Tetragonal Hf5Ag3 from first principles

This crystal was built from Hf5Zn3 (P4/mmm) by replacing Zn by Ag.

How was it computed?
The geometry is from r2SCAN (VASP, 450 eV cutoff) under symmetry constraints. Values from PBEsol (VASP), the machine-learned potential PET-OMat-S and N12 (VASP) follow a separate relaxation.

Computing times, on virtual CPUs of a shared Intel Xeon server
Method | k-points | One run
r2SCAN (VASP) | 11×11×3 | 4.2 min on 4 CPUs
PBEsol (VASP) | 11×11×3 | 3.1 min on 1 CPU
N12 (VASP) | 11×11×3 | 4.2 min on 1 CPU
PET-OMat-S | n/a | under 1 s on 1 CPU
One run is the wall time to compute the 8-atom cell from scratch, at fixed geometry with those k-points, plus any analysis of its bands, orbitals and charges, which differs between methods.

N12 is a nonseparable gradient functional of the Minnesota family, fitted to molecules and solids. The density of states is a broadened average over interpolated bands, and can be 20% or more from the value at the Fermi level itself.

What does the calculation predict?
Property | r2SCAN | PBEsol | PET-OMat-S | N12
Formation energy (eV/atom) | −0.050 | −0.089 | −0.077 | −0.024
Volume per atom (Å³) | 20.09 | 19.56 | 20.47 | 19.80
Bulk modulus (GPa) | n/a | n/a | 108 | n/a
Density of states at E_F (states/eV per atom) | 0.58 | 0.64 | n/a | 0.66

It has no band gap in r2SCAN, and the states at the Fermi level are mainly Hf d and Hf p.

What is known of its stability?
At 0 K, PET-OMat-S finds no imaginary vibration in a supercell of 32 atoms.

Where are the atoms?
The crystal is tetragonal (P4/mmm). Its primitive cell in extended XYZ format, in Å:
8
Lattice="-3.1623 0 0 0 -3.1623 0 0 0 16.0702" pbc="T T T"
Ag 0 0 8.035
Ag -1.581 -1.581 1.961
Ag -1.581 -1.581 14.109
Hf 0 0 0
Hf 0 0 3.983
Hf 0 0 12.087
Hf -1.581 -1.581 6.037
Hf -1.581 -1.581 10.033